Relaxed structures from a DFT study of interstitial N in Cu2O (Pn-3m)

They can include metastable forms and reference structures, such as a clean host or a free molecule. Learned potentials proposed many of the starting structures, and made any amorphous part.

A periodic cell (36 Cu, 1 N and 18 O atoms, charge -1, atomic moments summing to 1.8 μB), relaxed in r2SCAN:
55
Lattice="0 -4.2466 -8.4931 -8.4931 0 4.2466 -4.2466 8.4931 0" pbc="T T T"
Cu -4.139 3.534 -8.351
O -3.243 0.492 -7.443
Cu -4.101 -2.316 -6.314
Cu -2.078 -0.266 -6.277
Cu -6.156 -0.058 -6.335
Cu -4.157 1.791 -6.284
Cu -6.222 4.056 -6.281
O -5.132 -1.173 -5.292
O -9.545 2.976 -5.198
O -5.205 2.976 -5.19
O -0.939 -0.973 -5.029
Cu -4.105 0.02 -4.325
Cu -6.385 -1.968 -4.217
Cu -8.611 0.025 -4.163
Cu -8.529 4.195 -4.25
Cu -4.241 4.217 -4.204
Cu -2.124 -2.054 -4.129
Cu -10.601 1.774 -4.143
Cu -6.445 2.106 -4.142
O -3.129 1.266 -3.366
O -7.609 -2.883 -3.272
O -7.577 5.401 -3.216
O -7.599 1.133 -3.073
N -11.396 3.011 -2.879
Cu -4.302 2.157 -2.265
Cu -2.169 0.243 -2.197
Cu -6.521 4.303 -2.181
Cu -4.379 6.464 -2.158
Cu -4.352 -2.021 -2.122
Cu -8.55 2.349 -2.051
Cu -10.704 4.627 -2.111
Cu -8.45 -1.928 -2.007
Cu -6.47 0.119 -2.024
O -5.518 3.082 -1.239
O -5.475 7.585 -1.163
O -5.342 -0.935 -1.004
O -9.476 3.591 -1.028
Cu -10.514 2.401 -0.068
Cu -4.346 3.864 -0.073
Cu -6.407 2.111 0.048
Cu -2.117 2.066 -0.022
Cu -10.673 6.45 0.012
Cu -6.403 6.447 -0.044
Cu -4.162 -0.02 0.068
Cu -8.341 4.423 0.11
Cu -8.38 0.136 0.234
O -2.982 0.906 1.128
O -11.746 5.391 1.088
O -7.203 5.349 1.201
O -7.277 1.124 1.326
Cu -8.442 2.242 2.199
Cu -10.695 4.317 2.153
Cu -8.361 6.317 2.246
Cu -6.273 -0.098 2.268
O -9.629 3.232 3.182

A periodic cell (36 Cu, 1 N and 18 O atoms, charge +1, atomic moments summing to 1.9 μB), relaxed in r2SCAN:
55
Lattice="0 -4.2466 -8.4931 -8.4931 0 4.2466 -4.2466 8.4931 0" pbc="T T T"
O -3.178 1.096 -7.412
Cu -2.162 -0.037 -6.36
Cu -4.277 -2.14 -6.333
Cu -4.18 2.182 -6.309
Cu -6.31 4.282 -6.284
O -5.419 -1.114 -5.329
O -1.098 -1.088 -5.266
O -9.549 3.184 -5.344
O -5.179 3.287 -5.219
Cu -8.623 -0.098 -4.498
Cu -2.052 1.856 -4.367
Cu -6.271 2.051 -4.404
Cu -4.342 -0.036 -4.285
Cu -6.38 -2.18 -4.167
Cu -2.205 -2.109 -4.19
Cu -10.619 2.2 -4.207
Cu -8.524 4.256 -4.238
Cu -8.469 -4.131 -4.046
Cu -4.326 4.419 -4.026
O -7.31 0.788 -3.551
O -3.293 1.073 -3.243
O -7.522 5.33 -3.107
O -7.288 -3.234 -2.954
Cu -8.311 1.8 -2.413
Cu -6.369 -0.116 -2.244
Cu -4.326 2.143 -2.151
Cu -6.413 4.277 -2.073
Cu -8.463 -2.166 -2.001
Cu -4.314 -2.053 -2.046
Cu -2.286 0.115 -2.036
Cu -10.456 4.013 -2.032
Cu -4.42 6.61 -1.856
O -9.325 2.705 -1.235
O -5.416 -1.012 -0.953
O -5.334 3.207 -1.027
O -5.454 7.723 -0.839
N -10.154 4.838 -0.282
Cu -8.378 4.025 -0.19
Cu -2.295 2.149 -0.042
Cu -6.433 2.183 0.05
Cu -8.511 -0.024 0.051
Cu -4.29 0.027 0.07
Cu -4.316 4.308 0.063
Cu -6.428 6.476 0.094
Cu -10.835 6.552 0.188
O -7.483 5.254 0.967
O -3.18 1.046 1.14
O -7.504 1.114 1.115
Cu -10.379 4.09 1.414
O -11.898 5.546 1.365
Cu -6.417 4.207 2.046
Cu -8.687 2.132 2.122
Cu -8.472 6.355 2.092
Cu -6.423 0.037 2.161
O -9.887 3.231 3.028

A periodic cell (36 Cu, 1 N and 18 O atoms, charge +1, atomic moments summing to 1.9 μB), relaxed in r2SCAN:
55
Lattice="0 -4.2466 -8.4931 -8.4931 0 4.2466 -4.2466 8.4931 0" pbc="T T T"
O -3.076 1.097 -7.55
Cu -4.202 2.084 -6.444
Cu -6.346 4.216 -6.39
Cu -4.203 -2.151 -6.338
Cu -2.2 0.12 -6.252
O -5.274 3.132 -5.353
O -5.244 -1.076 -5.25
O -1.32 -0.836 -4.928
Cu -10.451 1.988 -4.536
Cu -8.627 4.008 -4.443
Cu -8.494 0.01 -4.272
Cu -6.357 2.096 -4.27
Cu -2.144 2.137 -4.25
Cu -4.261 4.226 -4.253
Cu -4.201 0.007 -4.173
Cu -2.338 -2.136 -4.093
Cu -6.483 -1.853 -4.111
Cu -8.463 -4.048 -4.018
N -10.702 3.823 -3.965
O -7.664 5.112 -3.262
O -7.449 1.081 -3.176
O -3.109 1.05 -3.106
O -7.653 -2.698 -2.924
Cu -8.579 2.129 -2.162
Cu -6.469 4.165 -2.214
Cu -8.573 6.29 -2.164
Cu -6.341 0.045 -2.108
Cu -4.225 2.119 -2.121
Cu -10.782 4.5 -2.129
Cu -4.232 6.388 -2.078
Cu -2.041 0.026 -1.999
Cu -8.747 -1.817 -1.789
O -9.756 3.207 -1.221
O -5.304 -1.085 -1.065
O -5.302 3.227 -1.129
O -5.15 7.526 -0.939
Cu -8.519 4.109 -0.194
Cu -4.196 4.282 -0.077
Cu -6.227 6.296 -0.104
Cu -4.165 -0.056 -0.037
Cu -6.237 2.114 0.015
Cu -2.084 2.103 -0.016
Cu -10.609 6.287 -0.04
Cu -8.495 0.091 0.236
O -7.228 5.017 0.761
O -7.186 1.013 1.148
O -3.16 1.05 1.055
O -11.704 5.297 1.075
Cu -8.299 6.094 1.778
Cu -6.226 4.114 2.006
Cu -8.367 2.115 2.08
Cu -10.591 4.22 2.099
O -9.39 7.16 2.704
Cu -6.594 0.236 2.771
O -9.502 3.141 3.137

A periodic cell (80 Cu, 1 N and 40 O atoms, charge -2, atomic moments summing to 0.9 μB), relaxed in r2SCAN:
121
Lattice="4.2466 8.4931 8.4931 8.4931 -4.2466 8.4931 4.2466 8.4931 -8.4931" pbc="T T T"
Cu 6.484 10.531 -4.263
Cu 6.387 6.33 -4.182
Cu 4.308 8.486 -4.2
O 5.438 9.491 -3.151
O 5.423 5.252 -3.054
Cu 6.572 12.538 -2.179
Cu 6.628 4.071 -2.137
Cu 2.213 4.283 -2.051
Cu 8.514 10.557 -2.068
Cu 4.33 6.338 -2.036
Cu 8.388 6.304 -1.985
Cu 6.374 8.396 -1.997
O 3.314 3.342 -0.926
O 7.278 7.274 -0.859
O 7.485 11.571 -0.912
Cu 8.574 4.073 -0.2
N 6.205 4.357 -0.213
Cu 2.196 2.23 0.019
Cu 10.571 6.348 -0.027
Cu 10.561 10.575 -0.027
Cu 8.363 8.437 0.058
Cu 6.339 10.576 0.125
Cu 8.499 12.723 0.098
Cu 4.265 4.45 0.34
Cu 6.15 6.317 0.38
O 5.322 1.127 0.873
O 1.117 1.091 1.003
O 9.499 5.252 0.978
O 9.449 9.566 1.037
O 9.528 13.847 1.125
O 5.209 9.606 1.196
Cu 6.671 3.973 1.537
O 5 5.567 1.722
Cu 4.293 2.148 2.022
Cu 12.718 6.363 2.028
Cu 2.123 0.019 2.113
Cu 8.437 2.178 2.147
Cu 2.177 4.21 2.075
Cu 10.587 4.276 2.089
Cu 8.465 6.327 2.078
Cu 10.534 8.501 2.07
Cu 6.322 8.481 2.167
Cu 8.476 10.666 2.15
Cu 10.612 12.767 2.151
Cu 8.473 14.929 2.178
Cu 3.957 6.807 2.448
O 11.604 7.396 3.079
O 3.133 -1.083 3.195
O 3.249 3.15 3.165
O 7.346 3.294 3.172
O 11.657 3.28 3.215
O 7.473 7.439 3.18
O 11.699 11.69 3.172
O 7.484 11.796 3.218
Cu 12.864 8.304 4.051
Cu 4.222 -0.001 4.213
Cu 8.483 0.08 4.222
Cu 6.313 2.193 4.208
Cu 8.455 4.295 4.219
Cu 10.584 6.346 4.184
Cu 8.5 8.53 4.249
Cu 10.627 2.164 4.26
Cu 4.277 4.228 4.26
Cu 6.397 6.431 4.288
Cu 6.462 10.738 4.319
Cu 10.601 10.672 4.256
Cu 8.588 12.777 4.322
Cu 12.691 12.785 4.303
O 14.185 9.181 4.969
O 9.63 1.025 5.31
O 5.294 1.07 5.259
O 5.312 5.345 5.312
O 9.597 5.264 5.289
O 9.522 9.619 5.323
O 5.427 9.672 5.395
O 13.759 13.885 5.351
Cu 13.099 10.204 6.033
Cu 6.336 -0.003 6.33
Cu 8.51 2.059 6.338
Cu 6.358 4.22 6.329
Cu 8.505 6.335 6.315
Cu 12.837 6.339 6.344
Cu 10.64 8.544 6.325
Cu 8.548 -2.047 6.442
Cu 10.67 4.214 6.351
Cu 4.265 6.389 6.402
Cu 6.418 8.487 6.384
Cu 14.835 12.806 6.414
Cu 8.559 10.733 6.459
O 12.122 11.283 7.06
O 11.757 7.457 7.327
O 7.379 -1.036 7.439
O 7.389 3.095 7.367
O 7.436 7.359 7.41
O 15.919 11.695 7.439
O 11.714 3.184 7.456
Cu 10.601 6.449 8.342
Cu 10.731 10.674 8.258
Cu 8.421 4.222 8.386
Cu 8.501 8.48 8.416
Cu 8.469 0.01 8.494
Cu 10.649 2.107 8.51
Cu 6.336 6.367 8.502
Cu 4.267 8.519 8.467
Cu 12.748 8.531 8.463
Cu 14.842 10.646 8.52
Cu 12.708 4.258 8.584
O 9.425 5.433 9.332
O 9.552 1.051 9.556
O 13.766 9.586 9.588
Cu 8.403 6.429 10.509
Cu 10.561 8.592 10.514
Cu 8.466 2.123 10.575
Cu 10.425 4.551 10.584
Cu 12.646 6.496 10.671
Cu 14.857 8.57 10.664
O 11.563 7.584 11.686
O 11.365 3.703 11.899
Cu 10.614 2.235 12.721
Cu 10.518 6.514 12.779
Cu 12.671 4.542 12.873

A periodic cell (80 Cu and 40 O atoms), relaxed in r2SCAN:
120
Lattice="4.2466 8.4931 8.4931 8.4931 -4.2466 8.4931 4.2466 8.4931 -8.4931" pbc="T T T"
Cu 4.263 8.504 -4.255
Cu 6.401 10.611 -4.253
Cu 6.381 6.373 -4.239
O 5.357 9.53 -3.191
O 5.345 5.319 -3.143
Cu 2.16 4.234 -2.128
Cu 6.425 4.224 -2.138
Cu 8.497 6.341 -2.116
Cu 4.271 6.375 -2.088
Cu 6.391 8.457 -2.112
Cu 8.498 10.598 -2.104
Cu 6.426 12.682 -2.12
O 3.226 3.181 -1.061
O 7.427 7.382 -1.038
O 7.453 11.639 -1.005
Cu 2.143 2.124 -0.018
Cu 8.505 4.212 -0.03
Cu 4.225 4.27 0.034
Cu 6.327 6.37 0.032
Cu 10.578 6.363 -0.016
Cu 8.464 8.474 0.02
Cu 6.354 10.607 0.047
Cu 10.597 10.587 -0.014
Cu 8.502 12.725 0.044
O 1.069 1.073 1.042
O 5.283 1.1 1
O 9.511 5.308 1.049
O 5.239 5.358 1.114
O 5.253 9.581 1.104
O 9.513 9.564 1.065
O 9.553 13.823 1.08
Cu 2.124 0.011 2.111
Cu 8.479 2.137 2.103
Cu 4.236 2.154 2.086
Cu 6.332 4.288 2.134
Cu 10.588 4.264 2.113
Cu 8.457 6.382 2.106
Cu 12.737 6.38 2.093
Cu 10.588 8.496 2.107
Cu 8.478 10.645 2.136
Cu 10.624 12.759 2.131
Cu 8.488 14.895 2.127
Cu 4.184 6.448 2.155
Cu 6.326 8.518 2.151
O 3.178 -1.062 3.17
O 3.193 3.206 3.18
O 7.41 3.202 3.153
O 11.667 3.221 3.178
O 7.41 7.449 3.18
O 11.672 7.442 3.152
O 7.448 11.723 3.213
O 11.697 11.681 3.165
Cu 4.236 0.009 4.225
Cu 8.492 0.031 4.243
Cu 6.352 2.146 4.225
Cu 10.627 2.143 4.244
Cu 8.496 4.244 4.208
Cu 10.63 6.358 4.209
Cu 8.489 8.504 4.23
Cu 12.781 8.463 4.206
Cu 10.633 10.619 4.225
Cu 12.762 12.735 4.231
Cu 4.25 4.263 4.252
Cu 6.364 6.384 4.252
Cu 6.4 10.651 4.278
Cu 8.53 12.763 4.278
O 5.299 1.072 5.285
O 9.593 1.051 5.304
O 5.316 5.315 5.32
O 9.578 5.286 5.268
O 13.888 9.477 5.264
O 5.342 9.575 5.328
O 9.574 9.551 5.282
O 13.817 13.803 5.294
Cu 6.347 -0.01 6.34
Cu 10.628 4.232 6.349
Cu 8.515 6.344 6.332
Cu 12.785 6.356 6.348
Cu 10.658 8.496 6.329
Cu 12.808 10.548 6.321
Cu 8.505 -2.115 6.379
Cu 8.508 2.094 6.358
Cu 6.369 4.216 6.353
Cu 4.256 6.369 6.389
Cu 6.395 8.481 6.365
Cu 8.526 10.611 6.362
Cu 14.867 12.729 6.36
O 7.397 -1.074 7.413
O 7.421 3.138 7.409
O 11.677 3.19 7.442
O 7.449 7.39 7.405
O 11.715 7.429 7.39
O 11.743 11.622 7.372
O 15.921 11.675 7.44
Cu 8.47 4.239 8.444
Cu 10.61 6.391 8.432
Cu 8.492 8.489 8.45
Cu 10.641 10.603 8.431
Cu 8.496 -4.238 8.483
Cu 8.462 -0.012 8.472
Cu 10.603 2.123 8.487
Cu 12.71 4.261 8.522
Cu 6.375 6.359 8.485
Cu 12.756 8.489 8.474
Cu 14.856 10.618 8.502
O 9.539 1.042 9.527
O 9.519 5.342 9.477
O 13.794 9.551 9.558
Cu 10.611 0.008 10.61
Cu 8.489 2.121 10.58
Cu 10.572 4.326 10.591
Cu 8.468 6.387 10.566
Cu 12.696 6.424 10.641
Cu 14.859 8.515 10.641
Cu 10.583 8.553 10.586
O 11.62 3.3 11.701
O 11.632 7.509 11.676
Cu 10.623 2.155 12.738
Cu 10.6 6.415 12.737
Cu 12.725 4.322 12.755

A periodic cell (80 Cu, 1 N and 40 O atoms, charge -2, atomic moments summing to 0.9 μB), relaxed in r2SCAN:
121
Lattice="4.2466 8.4931 8.4931 8.4931 -4.2466 8.4931 4.2466 8.4931 -8.4931" pbc="T T T"
Cu 6.383 6.468 -4.37
Cu 4.309 8.446 -4.348
Cu 6.329 10.623 -4.29
O 5.395 5.357 -3.271
O 5.281 9.552 -3.21
Cu 6.375 4.26 -2.166
Cu 8.507 6.362 -2.188
Cu 6.369 8.494 -2.17
Cu 8.538 10.572 -2.184
Cu 4.34 6.318 -2.104
Cu 6.478 12.781 -2.059
Cu 2.128 4.106 -2.031
O 7.421 7.401 -1.12
O 7.528 11.64 -1.076
O 3.052 3.017 -0.88
Cu 6.343 6.356 -0.053
Cu 10.574 6.377 -0.05
Cu 8.493 8.487 -0.093
Cu 8.598 12.747 -0.059
Cu 4.146 4.177 0.032
Cu 8.44 4.25 -0.003
Cu 6.439 10.604 -0.012
Cu 4.324 8.481 0.057
Cu 1.774 2.059 0.202
O 9.539 9.627 0.899
O 9.68 13.844 0.933
O 5.197 0.978 0.994
O 5.234 5.321 0.993
O 9.554 5.289 1.031
O 5.373 9.583 1.089
O 13.161 5.56 1.33
Cu 8.457 2.067 2.038
Cu 6.278 4.224 2.031
Cu 8.514 10.65 2.046
Cu 8.578 14.861 2.013
Cu 1.793 0.174 2.051
Cu 4.186 2.085 2.079
Cu 10.607 4.176 2.071
Cu 8.492 6.344 2.096
Cu 4.249 6.396 2.118
Cu 6.415 8.484 2.143
Cu 6.418 12.717 2.143
Cu 10.652 12.776 2.055
Cu 10.494 8.721 2.179
Cu 12.406 6.753 2.407
O 3.074 -0.931 2.984
O 7.314 3.104 3.054
O 11.713 3.111 3.103
O 3.186 3.194 3.176
O 7.469 7.399 3.193
O 7.485 11.652 3.202
O 11.64 11.719 3.192
O 11.425 7.856 3.504
Cu 8.574 4.009 4.032
Cu 4.175 -0.005 4.123
Cu 6.292 2.036 4.14
Cu 8.559 -0.054 4.229
Cu 10.729 1.998 4.194
Cu 4.243 4.255 4.244
Cu 8.557 12.757 4.212
Cu 12.761 12.767 4.204
Cu 6.368 6.37 4.263
Cu 10.648 6.361 4.251
Cu 4.355 8.51 4.269
Cu 8.475 8.504 4.292
Cu 6.446 10.571 4.271
Cu 10.565 10.692 4.289
Cu 12.731 8.716 4.448
O 9.912 4.837 4.976
O 5.286 0.96 5.24
O 9.693 0.931 5.289
O 5.285 5.317 5.324
O 13.849 13.807 5.258
O 5.45 9.49 5.362
O 9.528 9.603 5.352
O 13.935 9.678 5.439
Cu 8.853 5.885 6.04
Cu 6.393 -0.06 6.3
Cu 8.596 2.006 6.302
Cu 10.818 3.976 6.317
Cu 6.429 4.242 6.3
Cu 8.573 -2.192 6.383
Cu 4.229 6.409 6.402
Cu 12.76 6.366 6.383
Cu 6.623 8.345 6.37
Cu 10.585 8.533 6.438
Cu 14.896 12.791 6.385
Cu 8.4 10.528 6.492
Cu 12.764 10.679 6.453
O 7.867 7.007 7.01
O 7.546 3.143 7.288
O 7.445 -1.112 7.378
O 11.686 7.419 7.436
O 11.59 11.676 7.462
O 15.919 11.758 7.494
O 11.804 3.062 7.562
Cu 4.807 8.197 8.177
Cu 6.603 6.379 8.313
Cu 8.533 8.276 8.297
Cu 6.439 2.133 8.352
Cu 8.541 4.217 8.423
Cu 8.487 -0.059 8.487
Cu 10.637 2.038 8.549
Cu 10.598 6.362 8.495
Cu 12.769 8.465 8.49
Cu 10.524 10.553 8.472
Cu 14.903 10.646 8.535
N 6.575 8.602 8.571
O 13.856 9.511 9.545
O 9.48 1.057 9.585
O 9.536 5.285 9.558
Cu 8.409 6.429 10.492
Cu 10.562 -0.01 10.635
Cu 8.443 2.168 10.609
Cu 10.639 4.288 10.636
Cu 12.766 6.394 10.615
Cu 10.564 8.49 10.557
O 11.678 7.482 11.629
O 11.74 3.256 11.688
Cu 10.65 6.393 12.696
Cu 10.721 2.22 12.816

A periodic cell (36 Cu, 1 N and 18 O atoms, charge -2, atomic moments summing to 0.9 μB), relaxed in r2SCAN:
55
Lattice="0 -4.2466 -8.4931 -8.4931 0 4.2466 -4.2466 8.4931 0" pbc="T T T"
O -3.199 1.071 -7.428
Cu -4.281 -2.124 -6.383
Cu -2.113 -0.061 -6.444
Cu -4.199 2.221 -6.381
Cu -6.407 4.347 -6.396
O -9.484 3.085 -5.378
O -5.257 3.358 -5.372
O -5.355 -1.11 -5.303
O -1.057 -1.079 -5.32
Cu -8.345 -0.111 -4.376
Cu -4.181 -0.025 -4.375
Cu -6.149 2.086 -4.411
Cu -2.16 -2.135 -4.266
Cu -10.577 2.094 -4.252
Cu -8.501 4.189 -4.264
Cu -6.299 -2.213 -4.158
Cu -4.391 4.437 -4.085
Cu -8.443 -4.089 -4.017
Cu -2.442 2.75 -3.996
O -7.002 0.769 -3.462
O -3.12 1.09 -3.385
O -7.451 5.272 -3.189
O -7.198 -3.268 -2.946
O -3.694 5.64 -2.81
Cu -8.128 1.731 -2.387
Cu -4.199 2.116 -2.221
Cu -6.161 -0.204 -2.143
Cu -2.217 0.218 -2.052
Cu -6.393 4.166 -2.133
Cu -8.378 -2.191 -1.991
Cu -10.354 3.937 -2.028
Cu -8.517 6.215 -2.011
Cu -4.619 6.762 -1.778
O -9.279 2.52 -1.295
O -5.274 3.122 -1.079
O -5.33 -1.246 -0.887
O -1.344 -0.646 -0.679
Cu -8.444 3.866 -0.211
Cu -8.414 -0.083 0.017
Cu -4.293 -0.035 0.024
Cu -6.371 2.077 -0.008
Cu -2.167 2.227 -0.041
Cu -4.224 4.228 -0.028
N -10.319 4.485 0.017
Cu -6.507 6.446 0.112
Cu -10.888 6.371 0.215
O -7.468 5.108 0.912
O -3.226 1.121 0.997
O -7.433 1.048 1.121
Cu -6.373 4.146 2.024
Cu -8.497 6.204 2.014
Cu -6.358 -0.058 2.139
Cu -8.508 2.16 2.139
Cu -10.746 4.479 2.085
O -9.619 3.281 3.12

A periodic cell (36 Cu, 1 N and 18 O atoms, atomic moments summing to 0.9 μB), relaxed in r2SCAN:
55
Lattice="0 -4.2466 -8.4931 -8.4931 0 4.2466 -4.2466 8.4931 0" pbc="T T T"
O -3.305 1.117 -7.37
Cu -2.163 -0.044 -6.54
Cu -4.164 -2.079 -6.443
Cu -6.337 4.308 -6.326
Cu -4.261 2.192 -6.23
O -1.018 -1.075 -5.614
O -5.174 -0.934 -5.418
O -9.66 3.131 -5.322
O -5.283 3.312 -5.191
Cu -2.1 -2.086 -4.523
Cu -8.563 4.229 -4.353
Cu -6.182 -2.037 -4.341
Cu -8.447 -0.069 -4.31
Cu -4.224 0.064 -4.197
Cu -10.749 2.159 -4.214
Cu -6.347 2.176 -4.212
Cu -2.172 2.012 -4.119
Cu -4.157 4.311 -4.126
Cu -12.601 4.304 -4.004
O -7.52 5.398 -3.426
O -7.125 -3.108 -3.188
O -7.41 1.031 -3.249
N -1.293 -1.266 -3.042
O -3.191 0.981 -2.977
Cu -8.354 -2.106 -2.269
Cu -6.483 4.372 -2.302
Cu -4.299 -2.135 -2.224
Cu -6.324 -0.026 -2.196
Cu -8.527 2.033 -2.192
Cu -4.26 2.197 -2.123
Cu -10.508 4.195 -2.092
Cu -2.177 -0.084 -1.788
Cu -4.301 6.381 -1.804
O -5.322 3.415 -1.247
O -5.347 -1.13 -1.077
O -9.631 2.959 -1.06
O -5.31 7.464 -0.564
Cu -6.288 2.286 -0.19
Cu -2.071 2.026 -0.051
Cu -4.256 -0.074 -0.028
Cu -8.618 4.102 -0.037
Cu -4.345 4.384 -0.029
Cu -10.631 6.349 0.071
Cu -6.475 6.35 0.27
Cu -8.551 -0.057 0.696
O -7.199 1.199 0.933
O -3.179 1.007 1.015
O -7.621 5.177 1.07
O -11.674 5.384 1.255
Cu -6.262 0.097 2.074
Cu -8.302 2.184 2.055
Cu -10.589 4.2 2.146
Cu -6.404 4.237 2.081
Cu -8.649 6.268 2.127
O -9.499 3.082 3.132

A periodic cell (80 Cu, 1 N and 40 O atoms, atomic moments summing to 0.9 μB), relaxed in r2SCAN:
121
Lattice="4.2466 8.4931 8.4931 8.4931 -4.2466 8.4931 4.2466 8.4931 -8.4931" pbc="T T T"
Cu 4.364 8.558 -8.185
Cu 6.457 10.726 -4.312
Cu 6.397 6.341 -4.16
Cu 4.282 8.54 -4.224
O 5.392 9.645 -3.262
O 5.376 5.255 -3.086
Cu 2.142 4.267 -2.221
Cu 6.375 8.555 -2.155
Cu 6.459 4.157 -2.076
Cu 8.493 6.345 -2.061
Cu 4.296 6.376 -2.111
Cu 8.447 10.698 -2.097
O 3.285 3.257 -1.197
O 7.393 7.456 -1.089
O 7.355 11.841 -1.137
Cu 2.268 2.204 -0.09
Cu 4.35 4.23 -0.063
Cu 6.353 10.713 -0.079
Cu 10.615 6.279 0.017
Cu 6.409 6.357 0.005
Cu 4.279 8.52 -0.046
Cu 8.473 8.494 -0.034
Cu 8.431 12.828 -0.006
Cu 8.548 4.165 0.051
O 9.576 9.531 0.997
O 5.354 9.598 0.994
O 5.326 1.031 1.058
O 1.302 1.207 1.107
O 5.422 5.217 1.053
O 9.52 5.299 1.135
O 9.532 13.805 1.111
Cu 4.276 6.338 1.947
Cu 2.185 4.306 2.035
Cu 8.578 10.677 2.016
Cu 4.309 2.16 2.1
Cu 12.829 6.41 2.099
Cu 10.589 8.437 2.058
Cu 6.363 8.492 2.067
Cu 10.663 12.762 2.121
Cu 2.235 0.056 2.194
Cu 8.371 2.024 2.207
Cu 6.407 4.184 2.2
Cu 10.588 4.261 2.224
Cu 8.41 6.339 2.178
Cu 8.518 14.884 2.216
O 7.587 11.834 3.026
O 3.285 3.299 3.127
O 11.607 7.334 3.105
O 11.787 11.715 3.136
O 7.293 7.383 3.209
O 3.193 -1.06 3.287
O 7.421 3.137 3.312
O 11.687 3.21 3.268
Cu 6.521 10.723 4.021
Cu 12.684 8.459 4.074
Cu 10.681 10.634 4.141
Cu 8.413 -0.1 4.186
Cu 10.557 6.337 4.234
Cu 8.425 8.478 4.168
Cu 8.593 12.802 4.217
Cu 4.247 0.011 4.342
Cu 10.593 2.118 4.255
Cu 4.293 4.296 4.311
Cu 8.465 4.255 4.327
Cu 12.768 12.749 4.308
Cu 6.346 2.079 4.36
Cu 6.256 6.389 4.371
O 13.766 9.578 5.019
O 9.557 9.566 5.135
O 5.49 9.717 5.119
O 9.496 0.995 5.205
O 5.286 1.045 5.449
O 9.487 5.367 5.372
O 5.22 5.36 5.503
O 13.821 13.699 5.489
Cu 10.58 8.493 6.219
Cu 14.781 8.556 6.188
Cu 12.761 10.539 6.241
Cu 8.552 10.649 6.235
Cu 8.64 -2.064 6.273
Cu 8.493 2.065 6.314
Cu 12.735 6.395 6.256
Cu 6.452 8.647 6.293
Cu 6.378 -0.089 6.416
Cu 6.335 4.246 6.435
Cu 10.608 4.29 6.353
Cu 8.395 6.427 6.409
Cu 4.156 6.37 6.718
Cu 14.838 12.651 6.707
O 11.585 7.388 7.285
O 7.462 -1.209 7.412
O 7.464 3.147 7.388
O 11.7 3.224 7.374
O 11.798 11.566 7.439
O 7.319 7.501 7.452
O 15.93 11.704 7.966
Cu 8.511 -0.072 8.417
Cu 6.412 2.082 8.442
Cu 10.609 2.135 8.385
Cu 10.519 6.405 8.411
Cu 12.617 8.415 8.396
Cu 8.45 4.269 8.454
Cu 6.281 6.423 8.523
Cu 8.459 8.509 8.489
Cu 10.67 10.545 8.48
Cu 14.757 10.587 8.795
O 9.558 1.044 9.438
O 9.453 5.388 9.506
O 13.578 9.427 9.579
Cu 10.598 4.271 10.407
Cu 8.561 2.138 10.54
Cu 14.813 8.481 10.547
Cu 12.697 6.329 10.551
Cu 10.566 8.408 10.634
Cu 8.462 6.405 10.661
O 11.72 3.231 11.359
O 11.584 7.276 11.678
Cu 10.64 2.18 12.433
Cu 10.597 6.25 12.851
Cu 12.677 4.158 13.403
N 11.447 2.955 13.945

A periodic cell (36 Cu, 1 N and 18 O atoms, atomic moments summing to 0.9 μB), relaxed in r2SCAN:
55
Lattice="0 -4.2466 -8.4931 -8.4931 0 4.2466 -4.2466 8.4931 0" pbc="T T T"
O -3.298 1.228 -7.568
Cu -2.266 0.207 -6.439
Cu -4.31 2.233 -6.411
Cu -4.354 -2.076 -6.323
Cu -6.421 4.296 -6.283
O -1.131 -0.757 -5.369
O -5.482 -1.08 -5.253
O -9.362 3.184 -5.268
O -5.341 3.216 -5.25
Cu -1.901 -2.015 -4.279
Cu -4.348 0.011 -4.296
Cu -2.154 2.124 -4.266
Cu -10.572 2.176 -4.319
Cu -4.149 4.26 -4.302
Cu -6.595 -2.222 -4.159
Cu -8.5 -0.027 -4.197
Cu -6.378 2.119 -4.189
Cu -8.213 4.262 -4.205
O -3.202 1.011 -3.25
N -9.477 5.29 -3.22
O -6.956 5.274 -3.184
O -7.857 -3.21 -3.147
O -7.434 1.043 -3.127
Cu -2.147 -0.088 -2.223
Cu -10.786 4.304 -2.207
Cu -8.232 6.307 -2.198
Cu -4.162 6.341 -2.236
Cu -8.712 -1.963 -2.146
Cu -6.308 -0.017 -2.118
Cu -4.216 1.993 -2.076
Cu -8.519 2.11 -2.078
Cu -6.103 4.122 -2.072
O -5.135 -1.077 -1.166
O -5.334 7.307 -1.202
O -9.654 3.192 -1.115
O -5.256 2.974 -0.927
Cu -0.228 -0.057 -0.059
Cu -6.386 6.271 -0.121
Cu -10.463 6.402 -0.083
Cu -4.2 -0.006 0.001
Cu -8.515 0.131 0.042
Cu -8.546 4.183 -0.039
Cu -4.286 4.219 0.015
Cu -6.389 2.012 0.149
Cu -2.227 2.16 0.059
O -11.54 5.339 0.951
O -7.447 5.255 0.975
O -3.258 1.091 1.149
O -7.45 1 1.26
Cu -6.447 4.227 2.116
Cu -10.567 4.26 2.073
Cu -8.418 6.341 2.097
Cu -6.29 -0.062 2.217
Cu -8.537 2.092 2.266
O -9.631 3.201 3.244
